Relaxed structures: BaPtS6

In BaPtS6, a fraction x of the Pt atoms was replaced by Pd. Every composition used one cell of 16 atoms with 2 of these sites, and the atoms and the lattice relaxed.

BaPtS6 (P-1), relaxed in PBEsol (GPAW):
{"group": "P-1", "cell": {"a": 5.538, "b": 5.908, "c": 7.465, "alpha": 107.79, "beta": 94.49, "gamma": 98.2}, "sites": [["Ba", "1a", 0, 0, 0], ["Pt", "1e", 0.5, 0.5, 0], ["S", "2i", 0.1316, 0.5603, 0.1247], ["S", "2i", 0.3296, 0.5484, 0.543], ["S", "2i", 0.4442, 0.7523, 0.8201]]}

Ba2PdPtS12 (P-1), relaxed in PBEsol (GPAW):
{"group": "P-1", "cell": {"a": 7.528, "b": 7.968, "c": 8.639, "alpha": 65.1, "beta": 86.45, "gamma": 76.1}, "sites": [["Ba", "1a", 0, 0, 0], ["Ba", "1f", 0.5, 0, 0.5], ["Pd", "1d", 0.5, 0, 0], ["Pt", "1b", 0, 0, 0.5], ["S", "2i", 0.171, 0.5435, 0.8419], ["S", "2i", 0.1916, 0.8206, 0.7436], ["S", "2i", 0.2186, 0.8751, 0.3478], ["S", "2i", 0.2796, 0.1251, 0.1534], ["S", "2i", 0.3072, 0.1789, 0.7551], ["S", "2i", 0.334, 0.452, 0.6675]]}

Ba2PdPtS12 (P-1), relaxed in r2SCAN (VASP):
{"group": "P-1", "cell": {"a": 7.611, "b": 8.065, "c": 8.729, "alpha": 67.19, "beta": 86.58, "gamma": 76.43}, "sites": [["Ba", "1a", 0, 0, 0], ["Ba", "1f", 0.5, 0, 0.5], ["Pd", "1d", 0.5, 0, 0], ["Pt", "1b", 0, 0, 0.5], ["S", "2i", 0.1612, 0.5553, 0.8285], ["S", "2i", 0.1878, 0.8205, 0.7374], ["S", "2i", 0.2168, 0.8815, 0.3424], ["S", "2i", 0.2807, 0.1194, 0.159], ["S", "2i", 0.3115, 0.1818, 0.7605], ["S", "2i", 0.3484, 0.4417, 0.6832]]}

BaPdS6 (P-1), relaxed in HSE06 (VASP):
{"group": "P-1", "cell": {"a": 5.631, "b": 5.952, "c": 7.738, "alpha": 110.06, "beta": 91.86, "gamma": 96.85}, "sites": [["Ba", "1a", 0, 0, 0], ["Pd", "1e", 0.5, 0.5, 0], ["S", "2i", 0.1198, 0.5598, 0.1171], ["S", "2i", 0.3363, 0.5264, 0.5613], ["S", "2i", 0.4514, 0.7434, 0.8215]]}

BaPdS6 (P-1), relaxed in PBEsol (GPAW):
{"group": "P-1", "cell": {"a": 5.562, "b": 5.898, "c": 7.353, "alpha": 107.12, "beta": 93.34, "gamma": 97.55}, "sites": [["Ba", "1a", 0, 0, 0], ["Pd", "1e", 0.5, 0.5, 0], ["S", "2i", 0.1238, 0.5563, 0.1256], ["S", "2i", 0.3326, 0.5542, 0.5484], ["S", "2i", 0.4515, 0.7624, 0.8215]]}

BaPdS6 (P-1), relaxed in r2SCAN (VASP):
{"group": "P-1", "cell": {"a": 5.634, "b": 5.953, "c": 7.63, "alpha": 108.48, "beta": 92.14, "gamma": 97.4}, "sites": [["Ba", "1a", 0, 0, 0], ["Pd", "1e", 0.5, 0.5, 0], ["S", "2i", 0.1201, 0.5577, 0.1193], ["S", "2i", 0.3352, 0.5396, 0.5588], ["S", "2i", 0.4525, 0.7509, 0.8198]]}
